Relaxed structures: Cu2ZnSnS4

The amount of Mn in strained Cu2ZnSnS4 was varied, by putting it in place of one Cu atom (site 2 of 2) in cells of 32 and 16 atoms. In each cell the atoms and the lattice normal to the strained plane relaxed.

Cu2ZnSnS4 (I-4), under -0.8% of biaxial strain in the (001) plane, relaxed in PBEsol (GPAW):
{"group": "I-4", "cell": {"a": 5.339, "c": 10.879}, "sites": [["Cu", "2a", 0, 0, 0], ["Cu", "2c", 0, 0.5, 0.25], ["S", "8g", 0.2327, 0.7595, 0.1297], ["Sn", "2b", 0, 0, 0.5], ["Zn", "2d", 0, 0.5, 0.75]]}

Cu2ZnSnS4 (I-4), under -0.8% of biaxial strain in the (001) plane, relaxed in PBE (SIESTA):
{"group": "I-4", "cell": {"a": 5.339, "c": 11.344}, "sites": [["Cu", "2a", 0, 0, 0], ["Cu", "2c", 0, 0.5, 0.25], ["S", "8g", 0.231, 0.7609, 0.1299], ["Sn", "2b", 0, 0, 0.5], ["Zn", "2d", 0, 0.5, 0.75]]}

Mn substituting for Cu (site 2 of 2) in Cu2ZnSnS4 (I-4), under -0.8% of biaxial strain in the (001) plane, 12.5% Mn, spin-polarized, relaxed in PBEsol (GPAW):
{"group": "I-4", "cell": {"a": 7.551, "c": 22.017}, "sites": [["Cu", "2a", 0, 0, 0], ["Cu", "2b", 0, 0, 0.5], ["Cu", "2c", 0, 0.5, 0.25], ["Cu", "8g", 0.2475, 0.7512, 0.1244], ["Mn", "2d", 0, 0.5, 0.75], ["S", "8g", 0.0152, 0.7521, 0.6886], ["S", "8g", 0.0156, 0.7451, 0.1902], ["S", "8g", 0.0157, 0.2457, 0.9403], ["S", "8g", 0.0186, 0.2466, 0.4409], ["Sn", "8g", 0.2458, 0.2522, 0.1231], ["Zn", "4e", 0, 0, 0.2478], ["Zn", "4f", 0, 0.5, 0.5005]]}

Mn substituting for Cu (site 2 of 2) in Cu2ZnSnS4 (I-4), under -0.8% of biaxial strain in the (001) plane, 12.5% Mn, spin-polarized, relaxed in PBE (SIESTA):
{"group": "I-4", "cell": {"a": 7.551, "c": 22.961}, "sites": [["Cu", "2a", 0, 0, 0], ["Cu", "2b", 0, 0, 0.5], ["Cu", "2c", 0, 0.5, 0.25], ["Cu", "8g", 0.2472, 0.751, 0.1243], ["Mn", "2d", 0, 0.5, 0.75], ["S", "8g", 0.0168, 0.7521, 0.6888], ["S", "8g", 0.0183, 0.7451, 0.1905], ["S", "8g", 0.0184, 0.2457, 0.9407], ["S", "8g", 0.0198, 0.2462, 0.4409], ["Sn", "8g", 0.2445, 0.2511, 0.1231], ["Zn", "4e", 0, 0, 0.2481], ["Zn", "4f", 0, 0.5, 0.5002]]}

Mn substituting for Cu (site 2 of 2) in Cu2ZnSnS4 (I-4), under -0.8% of biaxial strain in the (001) plane, 25% Mn, spin-polarized, relaxed in PBEsol (GPAW):
16
Lattice="-2.6696 -2.6696 -5.5646 -2.6696 -2.6696 5.5646 -5.3392 5.3392 0" pbc="T T T"
S -3.861 -1.421 -4.096
S -6.752 1.43 -4.127
Cu -2.67 0 -2.77
Zn -5.339 2.67 -2.725
S -4.126 -4.117 -1.459
S -6.552 -1.222 -1.459
S -1.283 -1.231 -1.448
S -4.056 1.231 -1.448
Sn -7.964 -2.694 0.004
Sn -2.715 -2.645 0.004
Cu -5.318 0.027 -0.003
Cu -5.36 5.312 -0.003
S -6.596 1.24 1.438
S -4.148 -1.249 1.468
Zn -2.67 0 2.724
Mn -5.339 2.67 2.772

Mn substituting for Cu (site 2 of 2) in Cu2ZnSnS4 (I-4), under -0.8% of biaxial strain in the (001) plane, 25% Mn, spin-polarized, relaxed in PBE (SIESTA):
16
Lattice="-2.6696 -2.6696 -5.8196 -2.6696 -2.6696 5.8196 -5.3392 5.3392 0" pbc="T T T"
S -3.857 -1.436 -4.277
S -6.773 1.442 -4.308
Mn -8.009 0 -2.901
Zn -5.339 2.67 -2.868
S -4.134 -4.116 -1.508
S -6.545 -1.224 -1.508
S -1.255 -1.2 -1.546
S -4.084 1.2 -1.546
Sn -2.687 -2.617 -0.001
Cu -5.306 0.026 0.001
Cu -0.033 -0.026 0.001
Sn -2.652 2.617 -0.001
S -4.151 -1.233 1.542
S -6.575 1.228 1.512
Cu -5.339 -2.67 2.901
Zn -2.67 0 2.869
